Orthorhombic C5Ge2Si5 from first principles

This crystal was modelled from Sn5Ge2Si5 (Pmm2; itself made from Si by substitution) by replacing Sn by C.

PBEsol: plane-wave DFT (VASP), gave the structure
PET-MAD-S 1.6: machine-learned potential, relaxed for itself

Computing times, on virtual CPUs of a shared server
Method | k-points | Work | Runs | Total CPU time
PBEsol (VASP) | 8×8×2 or 10×10×3 | 4 cells of 12 atoms, relaxed | 33 | 3.6 h
PET-MAD-S 1.6 | n/a | 4 cells of 12 atoms, relaxed, some with phonons and elastic constants | 282 | 3.3 min
This crystal was computed as one of a series. A total includes any relaxation, mostly from another method's geometry, and further runs for band edges, spin states, other properties or references, whose cells and meshes can differ.

An atom moved by 1.0 Å as the cell relaxed, so its bonds may not be those that it was built with. A machine-learned potential finds that this structure, once disturbed, distorts and gains at least 46 meV per atom. The density of states is a broadened average over interpolated bands, and can be 20% or more from the value at the Fermi level itself. The formation energy's elemental references include diamond-cubic C.

Formation energy (eV/atom): PBEsol gives 0.405, PET-MAD-S 1.6 gives 0.371
Volume per atom (Å³): PBEsol gives 12.18, PET-MAD-S 1.6 gives 12.22
Bulk modulus (GPa): PET-MAD-S 1.6 gives 165
Density of states within 0.4 eV of E_F (states/eV per atom): PBEsol gives 0.22

It has no band gap in PBEsol. The tight-binding model GFN1-xTB has no result, as it relaxes the crystal to another structure.

At 0 K, PET-MAD-S 1.6 finds no imaginary vibration in a supercell of 48 atoms. In PBEsol it is unstable against its elements.

The crystal is orthorhombic (Pmm2). Its primitive cell in extended XYZ format, in Å:
12
Lattice="3.016 0 0 0 3.2483 0 0 0 14.9141" pbc="T T T"
Si 0 0 2.481
Si 0 0 7.495
Si 1.508 0 13.74
Si 0 0 11.927
Si 0 1.624 0.907
Ge 1.508 0 4.397
Ge 1.508 1.624 9.719
C 0 1.624 6.452
C 1.508 1.624 5.594
C 1.508 0 8.59
C 0 1.624 10.955
C 1.508 1.624 14.684